Relaxed structures from a DFT study of P on O's site in Si2ON2 (Cmc21)

They can include metastable forms and reference structures, such as a clean host or a free molecule. Learned potentials proposed many of the starting structures, and made any amorphous part.

A periodic cell (N32O15PSi32, charge -1), relaxed in r2SCAN:
80
Lattice="8.8846 -5.5009 0 -8.8846 -5.5009 0 0 -5.5009 -9.712" pbc="T T T"
Si -1.583 -10.219 -9.704
Si 1.581 -10.217 -9.704
Si -7.193 -10.118 -9.698
Si 7.194 -10.12 -9.699
O -4.509 -12.483 -9.536
O 4.51 -12.48 -9.539
O -0.001 -9.918 -9.443
P 0.001 -14.514 -9.106
N -6.975 -11.7 -8.974
N -1.984 -11.726 -8.953
N 1.984 -11.724 -8.953
N 6.976 -11.701 -8.974
N -6.022 -8.995 -8.989
N -2.501 -8.954 -8.959
N 2.499 -8.953 -8.957
N 6.021 -8.998 -8.989
Si -1.571 -11.861 -7.29
Si 1.57 -11.86 -7.29
Si -5.915 -9.095 -7.283
Si -2.825 -9.083 -7.272
Si 2.823 -9.082 -7.271
Si 5.915 -9.096 -7.284
Si -1.564 -6.303 -7.304
Si 1.564 -6.301 -7.304
O 0 -12.125 -6.989
O 0 -6.599 -6.99
O -4.368 -9.397 -6.892
O 4.367 -9.397 -6.893
N -2.511 -13.093 -6.544
N 2.51 -13.091 -6.544
N -6.852 -10.335 -6.532
N -1.912 -10.338 -6.537
N 1.91 -10.337 -6.537
N 6.85 -10.337 -6.533
N -2.454 -7.572 -6.536
N 2.454 -7.57 -6.536
Si -1.568 -10.191 -4.861
Si 1.568 -10.19 -4.861
Si -6.019 -7.443 -4.867
Si -2.863 -7.435 -4.873
Si 2.863 -7.434 -4.873
Si 6.019 -7.444 -4.867
Si -1.586 -4.694 -4.885
Si 1.585 -4.693 -4.884
O 0 -4.391 -4.691
O 0 -9.863 -4.587
O -4.442 -7.126 -4.63
O 4.442 -7.126 -4.63
N -1.953 -11.699 -4.112
N 1.954 -11.697 -4.112
N -6.422 -8.94 -4.106
N -2.495 -8.946 -4.115
N 2.494 -8.943 -4.114
N 6.421 -8.942 -4.106
N -1.956 -6.193 -4.101
N 1.956 -6.191 -4.101
Si -2.902 -9.095 -2.446
Si 2.9 -9.093 -2.446
Si -1.578 -6.365 -2.429
Si 1.577 -6.363 -2.429
Si -7.302 -6.324 -2.432
Si 7.302 -6.325 -2.432
Si -2.83 -3.597 -2.437
Si 2.828 -3.596 -2.436
O 0 -12.1 -2.207
O -4.481 -9.401 -2.23
O 4.479 -9.4 -2.229
O -0.001 -6.683 -2.222
N -2.039 -10.357 -1.683
N 2.037 -10.355 -1.683
N -6.443 -7.606 -1.677
N -2.533 -7.587 -1.68
N 2.531 -7.586 -1.68
N 6.443 -7.608 -1.678
N -1.933 -4.851 -1.67
N 1.931 -4.85 -1.67
Si -2.96 -7.441 -0.009
Si 2.961 -7.439 -0.009
Si -2.829 -1.928 -0.013
Si 2.829 -1.928 -0.013

A periodic cell (N32O15PSi32, charge +1), relaxed in r2SCAN:
80
Lattice="8.8846 -5.5009 0 -8.8846 -5.5009 0 0 -5.5009 -9.712" pbc="T T T"
Si 2.992 -12.824 -9.67
Si 1.534 -10.156 -9.674
Si 2.873 -7.431 -9.68
O -4.42 -12.694 -9.507
O 4.552 -12.437 -9.481
Si -6.997 -10.089 -9.515
O -0.05 -9.889 -9.453
N -2.459 -14.516 -8.982
N -1.936 -11.767 -8.969
N -2.558 -9.01 -8.961
N -1.811 -6.275 -9.004
N 1.986 -11.653 -8.918
N -6.809 -11.632 -8.873
N -6.03 -8.869 -8.87
N 2.424 -8.896 -8.91
Si -1.551 -11.901 -7.296
Si 6.017 -9.15 -7.306
Si -2.817 -9.127 -7.264
Si 2.859 -9.066 -7.254
Si -1.511 -6.368 -7.303
Si 1.587 -11.812 -7.249
Si -5.881 -9.017 -7.161
Si 1.639 -6.289 -7.216
O 0.027 -12.224 -7.053
O 4.431 -9.447 -7.095
O 0.069 -6.628 -7.028
O -4.357 -9.418 -6.822
N -2.501 -13.141 -6.557
N -1.888 -10.382 -6.553
N 6.94 -10.381 -6.551
N 2.549 -13.007 -6.475
N -6.909 -10.25 -6.505
N 1.911 -10.288 -6.486
N -2.433 -7.608 -6.549
N 2.545 -7.544 -6.488
Si -1.593 -10.243 -4.867
Si -2.865 -7.471 -4.883
Si 6.001 -7.512 -4.887
Si -1.587 -4.74 -4.871
Si 1.532 -10.126 -4.82
Si 2.874 -7.378 -4.818
Si -6.01 -7.35 -4.795
Si 1.556 -4.611 -4.834
O -4.422 -7.085 -4.588
O 4.454 -7.14 -4.572
O -0.03 -4.354 -4.623
O -0.043 -9.863 -4.547
N -1.932 -11.785 -4.163
N -2.568 -9.014 -4.149
N 6.318 -9.035 -4.123
N 2.415 -8.861 -4.054
N -6.474 -8.839 -4.061
N -1.913 -6.259 -4.122
N 1.994 -6.104 -4.073
N 1.958 -11.602 -4.021
Si -2.974 -9.126 -2.488
Si -1.56 -6.398 -2.451
Si 7.196 -6.427 -2.484
Si 2.84 -8.993 -2.412
Si -7.415 -6.291 -2.386
Si 1.596 -6.267 -2.406
Si -2.933 -3.696 -2.446
Si 2.772 -3.497 -2.398
O -0.096 -12.076 -2.163
O 4.356 -9.506 -2.168
O -4.546 -9.273 -2.179
O 0.029 -6.623 -2.216
N -2.266 -10.496 -1.744
N -2.449 -7.671 -1.702
N 6.371 -7.706 -1.697
N -2.009 -4.921 -1.675
N 1.761 -10.192 -1.593
N -6.476 -7.489 -1.615
N 2.562 -7.492 -1.63
N 1.903 -4.761 -1.634
P 0.177 -9.172 -0.598
Si 7.186 -4.79 -0.147
Si -2.844 -7.497 -0.036
Si -1.613 -4.746 -0.008
Si -2.825 -1.986 -0.017

A periodic cell (N32O15PSi32, charge +1, atomic moments summing to 1.1 μB), relaxed in r2SCAN:
80
Lattice="8.8846 -5.5009 0 -8.8846 -5.5009 0 0 -5.5009 -9.712" pbc="T T T"
O -4.5 -12.561 -9.486
O 4.497 -12.552 -9.494
O -0.004 -9.901 -9.448
P -0.003 -14.356 -9.332
N -6.973 -11.708 -8.963
N -1.977 -11.708 -8.952
N 1.972 -11.707 -8.952
N 6.971 -11.712 -8.962
N -6.197 -8.955 -8.962
N -2.497 -8.96 -8.959
N 2.487 -8.958 -8.958
N 6.198 -8.957 -8.962
Si -1.577 -11.84 -7.281
Si 1.571 -11.839 -7.281
Si -2.843 -9.091 -7.279
Si 2.839 -9.09 -7.279
Si -1.57 -6.335 -7.276
Si 1.567 -6.332 -7.276
Si -5.961 -9.084 -7.241
Si 5.957 -9.087 -7.241
O -0.003 -12.163 -7.036
O -4.406 -9.432 -6.986
O 4.402 -9.434 -6.992
O -0.001 -6.648 -7.021
N -2.511 -13.079 -6.533
N 2.507 -13.076 -6.533
N -6.935 -10.317 -6.545
N -1.92 -10.327 -6.53
N 1.914 -10.325 -6.53
N 6.93 -10.32 -6.545
N -2.498 -7.573 -6.537
N 2.497 -7.57 -6.538
Si -1.566 -10.18 -4.856
Si 1.562 -10.177 -4.856
Si -6.016 -7.429 -4.856
Si -2.877 -7.427 -4.864
Si 2.874 -7.425 -4.865
Si 6.013 -7.43 -4.855
Si -1.573 -4.682 -4.864
Si 1.569 -4.68 -4.864
O -0.002 -9.843 -4.581
O -4.446 -7.101 -4.61
O 4.444 -7.101 -4.609
O -0.002 -4.356 -4.631
N -1.938 -11.695 -4.111
N 1.936 -11.692 -4.111
N -6.395 -8.941 -4.111
N -2.508 -8.941 -4.115
N 2.504 -8.938 -4.115
N 6.39 -8.944 -4.111
N -1.946 -6.192 -4.111
N 1.943 -6.19 -4.111
Si -2.911 -9.077 -2.458
Si 2.905 -9.074 -2.458
Si -1.572 -6.352 -2.44
Si 1.567 -6.35 -2.44
Si -7.313 -6.346 -2.446
Si 7.31 -6.348 -2.445
Si -2.846 -3.602 -2.439
Si 2.841 -3.601 -2.439
O -0.001 -12.101 -2.167
O -4.471 -9.41 -2.186
O 4.465 -9.407 -2.185
O -0.003 -6.698 -2.202
N -2.019 -10.349 -1.694
N 2.013 -10.346 -1.694
N -6.425 -7.598 -1.681
N -2.519 -7.584 -1.676
N 2.513 -7.581 -1.676
N 6.423 -7.601 -1.681
N -1.935 -4.847 -1.676
N 1.928 -4.844 -1.677
Si -2.939 -7.395 -0.02
Si 2.935 -7.392 -0.021
Si -7.118 -4.701 -0.022
Si -1.574 -4.706 -0.002
Si 1.567 -4.704 -0.002
Si 7.118 -4.706 -0.023
Si -2.835 -1.961 -0.016
Si 2.83 -1.961 -0.016

A periodic cell (N32O15PSi32, charge +3), relaxed in r2SCAN:
80
Lattice="8.8846 -5.5009 0 -8.8846 -5.5009 0 0 -5.5009 -9.712" pbc="T T T"
Si 7.115 -10.253 -9.711
O 4.387 -12.639 -9.456
O -0.002 -9.758 -9.517
O -4.392 -12.648 -9.445
N -2.401 -14.39 -8.951
N 2.404 -14.395 -8.958
N -6.883 -11.743 -8.978
N -1.895 -11.66 -8.971
N 1.886 -11.666 -8.976
N 6.881 -11.741 -8.973
N -2.554 -8.959 -8.966
N 2.548 -8.964 -8.969
P -0.019 -14.95 -7.572
Si -1.571 -11.76 -7.285
Si 1.565 -11.764 -7.289
Si -2.954 -9.1 -7.297
Si 2.949 -9.101 -7.3
Si -6.055 -9.015 -7.294
Si 6.048 -9.01 -7.291
Si -1.557 -6.466 -7.332
Si 1.555 -6.463 -7.334
O -4.542 -9.484 -7.055
O 4.537 -9.484 -7.054
O -0.001 -6.876 -7.132
O -0.003 -11.976 -6.967
N -7.275 -10.258 -6.659
N 7.275 -10.254 -6.658
N -2.595 -7.554 -6.553
N 2.593 -7.553 -6.559
N -2.47 -13.042 -6.533
N 2.464 -13.046 -6.539
N -2.023 -10.295 -6.519
N 2.018 -10.298 -6.525
Si -1.57 -10.154 -4.867
Si 1.571 -10.158 -4.872
Si -6.015 -7.393 -4.863
Si -2.893 -7.415 -4.858
Si 2.892 -7.416 -4.864
Si 6.015 -7.386 -4.857
Si -1.538 -4.641 -4.812
Si 1.538 -4.645 -4.817
O 0.001 -9.821 -4.667
O -4.451 -7.065 -4.605
O 4.449 -7.061 -4.603
O 0.001 -4.248 -4.531
N -6.334 -8.946 -4.155
N 6.337 -8.94 -4.151
N -1.931 -6.165 -4.159
N 1.926 -6.17 -4.162
N -1.923 -11.67 -4.1
N 1.923 -11.676 -4.107
N -2.485 -8.911 -4.108
N 2.49 -8.915 -4.118
Si 2.852 -9.055 -2.458
Si -1.567 -6.308 -2.462
Si 1.563 -6.312 -2.466
Si -2.915 -3.594 -2.458
Si 2.92 -3.602 -2.461
Si -2.845 -9.057 -2.447
Si -7.323 -6.37 -2.448
Si 7.329 -6.363 -2.44
O 0.003 -12.206 -2.15
O -4.399 -9.439 -2.174
O 4.404 -9.43 -2.175
O -0.002 -6.631 -2.228
N -1.885 -10.313 -1.668
N 1.901 -10.319 -1.681
N -6.334 -7.578 -1.711
N -2.48 -7.553 -1.697
N 2.475 -7.557 -1.703
N 6.34 -7.572 -1.707
N -1.959 -4.81 -1.704
N 1.958 -4.814 -1.708
Si -2.816 -7.364 -0.035
Si 2.813 -7.365 -0.042
Si -7.077 -4.758 -0.017
Si -1.562 -4.644 -0.031
Si 1.557 -4.648 -0.035
Si -2.944 -1.986 -0.044
Si 2.942 -1.995 -0.047

A periodic cell (N32O15PSi32, atomic moments summing to 0.5 μB), relaxed in r2SCAN:
80
Lattice="8.8846 -5.5009 0 -8.8846 -5.5009 0 0 -5.5009 -9.712" pbc="T T T"
Si -1.577 -10.225 -9.699
Si 1.58 -10.221 -9.699
P 0 -14.447 -9.526
O -4.524 -12.496 -9.53
O 4.531 -12.495 -9.536
O 0.001 -9.937 -9.423
N -6.981 -11.693 -8.958
N 6.987 -11.695 -8.958
N -6.048 -8.977 -8.956
N 6.053 -8.982 -8.957
N -1.996 -11.725 -8.945
N 2.003 -11.721 -8.945
N -2.488 -8.958 -8.947
N 2.49 -8.955 -8.945
Si -1.571 -11.867 -7.284
Si 1.575 -11.864 -7.284
Si -5.901 -9.09 -7.254
Si -2.814 -9.094 -7.262
Si 2.819 -9.092 -7.26
Si 5.906 -9.092 -7.254
Si -1.566 -6.315 -7.281
Si 1.571 -6.311 -7.282
O 0.002 -12.216 -7.057
O 0.003 -6.601 -6.992
O -4.359 -9.427 -6.886
O 4.363 -9.428 -6.885
N -2.524 -13.086 -6.531
N 2.529 -13.083 -6.532
N -6.894 -10.312 -6.542
N -1.879 -10.339 -6.531
N 1.881 -10.336 -6.531
N 6.897 -10.316 -6.543
N -2.466 -7.572 -6.529
N 2.473 -7.568 -6.53
Si -6.014 -7.435 -4.854
Si -2.869 -7.433 -4.862
Si 2.874 -7.431 -4.863
Si 6.02 -7.438 -4.853
Si -1.576 -4.69 -4.874
Si 1.581 -4.687 -4.872
Si -1.56 -10.188 -4.849
Si 1.564 -10.184 -4.849
O 0.002 -4.385 -4.665
O 0.002 -9.849 -4.555
O -4.441 -7.117 -4.607
O 4.447 -7.119 -4.606
N -1.94 -11.698 -4.106
N 1.947 -11.695 -4.107
N -6.419 -8.937 -4.104
N -2.504 -8.948 -4.111
N 2.507 -8.943 -4.112
N 6.424 -8.941 -4.104
N -1.954 -6.192 -4.102
N 1.96 -6.189 -4.101
Si -2.929 -9.085 -2.452
Si 2.931 -9.082 -2.452
Si -1.574 -6.368 -2.429
Si 1.577 -6.366 -2.429
Si -7.297 -6.323 -2.431
Si 7.305 -6.325 -2.43
Si -2.807 -3.598 -2.432
Si 2.811 -3.597 -2.431
O 0.004 -12.026 -2.176
O -4.499 -9.386 -2.211
O 4.502 -9.379 -2.211
O 0.002 -6.71 -2.227
N -2.09 -10.365 -1.682
N 2.095 -10.364 -1.681
N -6.468 -7.612 -1.666
N -2.53 -7.592 -1.669
N 2.532 -7.589 -1.668
N 6.478 -7.615 -1.666
N -1.92 -4.857 -1.666
N 1.92 -4.854 -1.666
Si -2.973 -7.426 -0.003
Si 2.978 -7.422 -0.004
Si -7.093 -4.645 -0.001
Si 7.099 -4.647 -0.002
Si -2.807 -1.943 -0.008
Si 2.814 -1.942 -0.007

A periodic cell (N32O15PSi32, charge +3), relaxed in r2SCAN:
80
Lattice="8.8846 -5.5009 0 -8.8846 -5.5009 0 0 -5.5009 -9.712" pbc="T T T"
Si 2.934 -12.859 -9.699
Si -6.694 -10.258 -9.71
Si -1.553 -10.226 -9.682
Si 1.583 -10.185 -9.681
Si 7.016 -10.183 -9.667
Si -2.824 -7.486 -9.704
Si -2.863 -12.955 -9.647
O 4.512 -12.566 -9.468
O 0.008 -9.87 -9.457
N 7.003 -11.706 -8.963
N 2.58 -14.388 -8.903
N -1.915 -11.75 -8.932
N -6.817 -11.696 -8.911
N 1.964 -11.688 -8.927
N -2.49 -8.983 -8.946
N 2.538 -8.955 -8.923
N 6.175 -8.977 -8.87
Si 1.565 -11.831 -7.255
Si -2.844 -9.115 -7.268
Si -1.532 -6.351 -7.261
Si -1.556 -11.888 -7.247
Si 2.848 -9.094 -7.229
Si 5.937 -9.128 -7.17
Si -5.972 -9.048 -7.19
Si 1.617 -6.317 -7.233
O 0.044 -6.66 -7.079
O 0.008 -12.239 -7.024
O -4.414 -9.427 -6.997
O 4.39 -9.481 -6.886
N -2.527 -13.103 -6.505
N 2.536 -13.035 -6.498
N -1.918 -10.361 -6.533
N 6.954 -10.351 -6.513
N -6.94 -10.292 -6.513
N 1.868 -10.305 -6.512
N -2.474 -7.589 -6.537
N 2.538 -7.556 -6.507
Si -1.567 -10.21 -4.872
Si -2.88 -7.428 -4.88
Si 1.543 -10.154 -4.838
Si 6.003 -7.461 -4.835
Si -6.009 -7.389 -4.825
Si 2.888 -7.408 -4.837
Si -1.557 -4.699 -4.84
Si 1.572 -4.66 -4.838
O -0.026 -9.831 -4.557
O -4.431 -7.081 -4.558
O 0.001 -4.37 -4.564
O 4.454 -7.111 -4.533
N -1.924 -11.724 -4.109
N 1.934 -11.66 -4.072
N -2.563 -8.979 -4.148
N 6.39 -8.975 -4.085
N -6.401 -8.908 -4.092
N 2.483 -8.916 -4.092
N -1.918 -6.234 -4.084
N 1.971 -6.162 -4.087
Si -3.015 -9.123 -2.544
Si 2.927 -9.027 -2.459
Si 7.318 -6.418 -2.469
Si -7.308 -6.309 -2.415
Si -1.485 -6.323 -2.447
Si 1.64 -6.311 -2.419
Si -2.854 -3.634 -2.422
Si 2.775 -3.554 -2.425
O 4.463 -9.413 -2.15
O -0.008 -11.944 -2.101
O -4.515 -9.276 -2.11
O 0.062 -6.634 -2.132
N -2.073 -10.355 -1.713
N 2.547 -7.555 -1.652
N 6.444 -7.627 -1.663
N 2.064 -10.314 -1.642
N -2.155 -7.821 -1.59
N -6.495 -7.583 -1.644
N -1.98 -4.909 -1.639
N 1.958 -4.821 -1.642
P -0.643 -9.035 -1.495
O -4.416 -7.062 -0.013
Si 2.892 -1.998 -0.016

A periodic cell (N32O15PSi32, charge +2, atomic moments summing to 0.5 μB), relaxed in r2SCAN:
80
Lattice="8.8846 -5.5009 0 -8.8846 -5.5009 0 0 -5.5009 -9.712" pbc="T T T"
O 4.423 -12.622 -9.458
O -0.026 -9.852 -9.476
O -4.444 -12.742 -9.423
N -6.912 -11.733 -8.955
N 1.902 -11.711 -8.952
N 6.92 -11.747 -8.961
N -2.532 -8.969 -8.96
N 2.455 -8.98 -8.959
N -2.295 -14.399 -8.93
N 2.479 -14.435 -8.946
P -0.325 -14.276 -8.898
N -1.96 -11.684 -8.942
Si -1.591 -11.799 -7.254
Si 1.562 -11.819 -7.263
Si -2.902 -9.089 -7.284
Si 2.879 -9.105 -7.301
Si -1.575 -6.373 -7.272
Si 1.574 -6.366 -7.263
O 4.475 -9.439 -7.194
Si -6.038 -9.088 -7.237
Si 6.038 -9.095 -7.222
O -4.475 -9.427 -7.066
O 0.001 -6.706 -7.087
O -0.016 -12.053 -6.967
N -2.493 -13.082 -6.526
N 2.462 -13.086 -6.523
N -6.976 -10.34 -6.536
N -1.993 -10.315 -6.514
N 1.99 -10.333 -6.515
N 6.966 -10.345 -6.53
N -2.528 -7.58 -6.534
N 2.532 -7.59 -6.54
Si -1.578 -10.175 -4.855
Si 1.564 -10.181 -4.859
Si -6.03 -7.434 -4.851
Si -2.894 -7.434 -4.858
Si 2.875 -7.431 -4.86
Si 6.009 -7.433 -4.85
Si -1.569 -4.692 -4.841
Si 1.557 -4.69 -4.849
O -0.006 -9.841 -4.626
O -4.461 -7.1 -4.61
O 4.442 -7.101 -4.605
O -0.007 -4.35 -4.587
N -1.93 -11.703 -4.115
N 1.916 -11.7 -4.101
N -6.384 -8.956 -4.109
N 6.362 -8.958 -4.113
N -2.517 -8.944 -4.102
N 2.496 -8.942 -4.112
N -1.951 -6.204 -4.109
N 1.928 -6.205 -4.113
Si 2.875 -9.068 -2.461
Si 7.303 -6.386 -2.458
Si -2.9 -9.088 -2.449
Si -7.333 -6.38 -2.446
Si 1.551 -6.351 -2.444
Si -1.575 -6.35 -2.443
Si -2.89 -3.618 -2.442
Si 2.861 -3.62 -2.439
O -4.453 -9.438 -2.152
O 4.423 -9.443 -2.164
O -0.013 -6.69 -2.177
O -0.014 -12.171 -2.144
N -1.973 -10.361 -1.706
N 1.947 -10.343 -1.695
N -6.387 -7.598 -1.683
N -2.51 -7.59 -1.674
N 2.484 -7.588 -1.676
N 6.362 -7.603 -1.688
N -1.966 -4.852 -1.678
N 1.926 -4.849 -1.68
Si 7.214 -4.816 -0.065
Si -2.876 -7.372 -0.028
Si 2.854 -7.396 -0.017
Si -6.984 -4.773 -0.039
Si -1.587 -4.68 -0.012
Si 1.532 -4.704 -0.013
Si -2.905 -1.989 -0.021
Si 2.863 -2.022 -0.018

A periodic cell (N32O15PSi32, charge +1), relaxed in r2SCAN:
80
Lattice="8.8846 -5.5009 0 -8.8846 -5.5009 0 0 -5.5009 -9.712" pbc="T T T"
Si 2.953 -12.898 -9.71
Si -7.06 -10.164 -9.689
Si -1.573 -10.205 -9.696
Si 1.57 -10.203 -9.695
Si 7.066 -10.169 -9.7
Si -2.828 -7.448 -9.705
Si 2.828 -7.448 -9.704
O -4.507 -12.521 -9.497
O 4.51 -12.508 -9.501
O -0.002 -9.901 -9.425
N -6.964 -11.689 -8.94
N -1.97 -11.715 -8.945
N 1.97 -11.713 -8.943
N 6.97 -11.691 -8.944
N -2.497 -8.954 -8.94
N 2.491 -8.951 -8.938
N -6.134 -8.944 -8.926
N 6.149 -8.947 -8.928
Si -1.57 -11.858 -7.275
Si 1.569 -11.857 -7.273
Si -2.818 -9.089 -7.254
Si 2.819 -9.089 -7.253
Si -1.57 -6.313 -7.261
Si 1.573 -6.31 -7.258
Si -5.917 -9.077 -7.223
Si 5.921 -9.08 -7.226
O 0 -12.255 -7.077
O 0.001 -6.603 -7.002
O -4.37 -9.43 -6.908
O 4.372 -9.433 -6.919
N -2.534 -13.069 -6.518
N 2.533 -13.066 -6.516
N -6.912 -10.301 -6.529
N -1.872 -10.33 -6.525
N 1.872 -10.329 -6.523
N 6.913 -10.305 -6.531
N -2.479 -7.565 -6.523
N 2.481 -7.564 -6.522
Si -2.868 -7.416 -4.856
Si 2.869 -7.414 -4.855
Si -1.573 -4.671 -4.856
Si 1.573 -4.669 -4.855
Si -1.56 -10.176 -4.843
Si 1.558 -10.174 -4.841
Si -6.006 -7.421 -4.839
Si 6.006 -7.424 -4.841
O -4.437 -7.097 -4.588
O 4.438 -7.099 -4.587
O 0 -4.348 -4.638
O -0.001 -9.845 -4.531
N -1.944 -11.688 -4.1
N 1.944 -11.685 -4.096
N -6.401 -8.928 -4.094
N -2.505 -8.934 -4.109
N 2.502 -8.931 -4.107
N 6.398 -8.932 -4.095
N -1.948 -6.178 -4.096
N 1.95 -6.176 -4.095
Si -2.926 -9.056 -2.457
Si 2.921 -9.054 -2.455
Si -7.31 -6.341 -2.433
Si -1.575 -6.34 -2.427
Si 1.575 -6.338 -2.425
Si 7.303 -6.345 -2.437
Si -2.836 -3.593 -2.425
Si 2.83 -3.589 -2.423
O -0.003 -12.058 -2.161
O -4.48 -9.395 -2.177
O 4.474 -9.4 -2.178
O 0 -6.674 -2.211
N -2.05 -10.346 -1.686
N 2.038 -10.339 -1.679
N -6.439 -7.591 -1.658
N -2.526 -7.574 -1.667
N 2.526 -7.572 -1.664
N 6.434 -7.595 -1.66
N -1.932 -4.837 -1.659
N 1.928 -4.834 -1.657
P 0.003 -9.031 -0.251
Si -2.95 -7.401 0

A periodic cell (N64O31PSi64, charge -1), relaxed in r2SCAN:
160
Lattice="-8.8846 0 9.712 8.8846 0 9.712 -8.8846 11.0019 0" pbc="T T T"
N -6.377 7.571 0.745
Si -2.968 1.925 2.427
Si -1.578 4.668 2.42
Si -6.025 7.445 2.423
Si -7.31 10.215 2.398
O -4.452 7.122 2.671
O -8.885 9.909 2.676
N -2.03 0.683 3.177
N 2.03 0.682 3.178
N -2.512 3.431 3.167
N -6.944 6.203 3.183
N -6.408 8.948 3.174
Si -1.583 0.838 4.823
Si 1.582 0.838 4.823
Si -2.866 3.584 4.842
Si -1.575 6.338 4.838
Si -11.744 9.094 4.843
Si -6.025 9.094 4.843
Si -6.013 3.589 4.854
Si -7.311 6.337 4.86
O 0 1.145 5.024
O -4.438 3.911 5.093
O -8.884 6.657 5.105
O -4.449 9.41 5.092
N -6.38 2.077 5.602
N -2.469 2.088 5.606
N 2.468 2.089 5.606
N -6.933 4.829 5.615
N -1.945 4.831 5.597
N -6.392 7.584 5.608
N -2.502 7.575 5.6
N -10.828 10.336 5.606
N -6.942 10.336 5.607
Si -5.986 1.93 7.275
Si -2.837 1.938 7.275
Si 2.836 1.938 7.275
Si -7.306 4.665 7.291
Si -1.571 4.688 7.268
Si 1.571 4.689 7.268
Si -11.746 7.429 7.281
Si -6.023 7.429 7.282
Si -2.873 7.429 7.273
Si -10.455 10.185 7.276
Si -7.314 10.185 7.277
Si -1.584 10.194 7.294
O -4.407 1.625 7.496
O 4.406 1.625 7.495
O -8.885 4.353 7.505
O 0 4.376 7.506
O -4.448 7.108 7.518
O -8.885 9.853 7.517
N -6.852 0.668 8.035
N -1.927 0.692 8.04
N 1.926 0.692 8.04
N -6.344 3.443 8.035
N -2.457 3.435 8.038
N 2.458 3.436 8.038
N -10.826 6.184 8.04
N -6.943 6.184 8.04
N -1.95 6.189 8.031
N 1.95 6.189 8.031
N -11.373 8.94 8.033
N -6.397 8.94 8.033
N -2.495 8.928 8.032
Si -1.573 0.842 9.716
Si 1.574 0.842 9.716
Si -7.196 0.904 9.733
Si 7.195 0.905 9.733
Si -5.921 3.589 9.708
Si -2.832 3.609 9.708
Si 2.832 3.61 9.708
Si 5.92 3.589 9.708
Si -10.463 6.308 9.717
Si -7.306 6.308 9.717
Si -1.565 6.348 9.702
Si 1.565 6.348 9.702
Si -14.889 9.084 9.702
Si -11.74 9.081 9.706
Si -6.029 9.081 9.707
Si -2.88 9.084 9.702
O -4.373 4.066 9.903
O 4.374 4.067 9.904
O 0 6.72 9.929
O -13.312 9.4 9.939
O -4.457 9.401 9.939
O 0 1.173 9.97
O -8.884 6.609 9.972
P -8.885 1.98 10.355
N -6.017 2.03 10.432
N 6.016 2.03 10.432
N -15.793 10.328 10.449
N -1.977 10.328 10.448
N -2.507 2.086 10.473
N 2.506 2.087 10.473
N -10.867 4.804 10.468
N -6.902 4.804 10.468
N -1.878 4.829 10.463
N 1.878 4.83 10.463
N -11.373 7.572 10.465
N -6.396 7.572 10.465
N -2.508 7.571 10.457
N -10.823 10.33 10.466
N -6.946 10.33 10.466
Si -5.917 1.925 12.139
Si -7.307 4.669 12.132
Si -1.56 4.698 12.145
Si 1.559 4.699 12.145
Si -11.762 7.432 12.135
Si -6.007 7.433 12.136
Si -2.86 7.445 12.134
Si -10.449 10.177 12.14
Si -7.321 10.177 12.14
Si -1.575 10.215 12.11
Si -2.83 1.939 12.16
Si 2.829 1.939 12.16
O -8.885 4.449 12.44
O 0 4.367 12.429
O -4.433 7.122 12.383
O -8.885 9.807 12.373
O -4.37 1.61 12.536
O 4.369 1.61 12.536
N -1.883 0.697 12.89
N 1.883 0.697 12.89
N -6.372 3.431 12.879
N -2.478 3.457 12.896
N 2.478 3.458 12.896
N -10.851 6.186 12.886
N -6.918 6.186 12.886
N -1.941 6.203 12.895
N -11.392 8.947 12.889
N -6.377 8.947 12.889
N -2.476 8.948 12.886
Si -1.565 0.834 14.579
Si 1.565 0.834 14.578
Si -6.019 3.584 14.554
Si -2.872 3.589 14.566
Si -7.31 6.338 14.551
Si -1.573 6.336 14.572
Si -11.758 9.089 14.565
Si -6.011 9.089 14.564
O -4.446 3.911 14.805
O -8.885 6.668 14.793
O -4.436 9.41 14.803
O 0 1.167 14.856
N -2.504 2.077 15.314
N -6.939 4.831 15.31
N -1.952 4.829 15.326
N -6.383 7.576 15.312
N -2.492 7.584 15.32
N -10.826 10.323 15.319
N -6.943 10.323 15.32
Si -2.9 1.93 16.986
Si -1.579 4.665 17.003
Si -6.011 7.43 16.985
Si -7.301 10.194 17.006
O -4.437 7.108 17.23
O -8.885 9.904 17.242
N -2.034 0.668 17.747
N -2.541 3.443 17.747
N -6.388 8.929 17.744
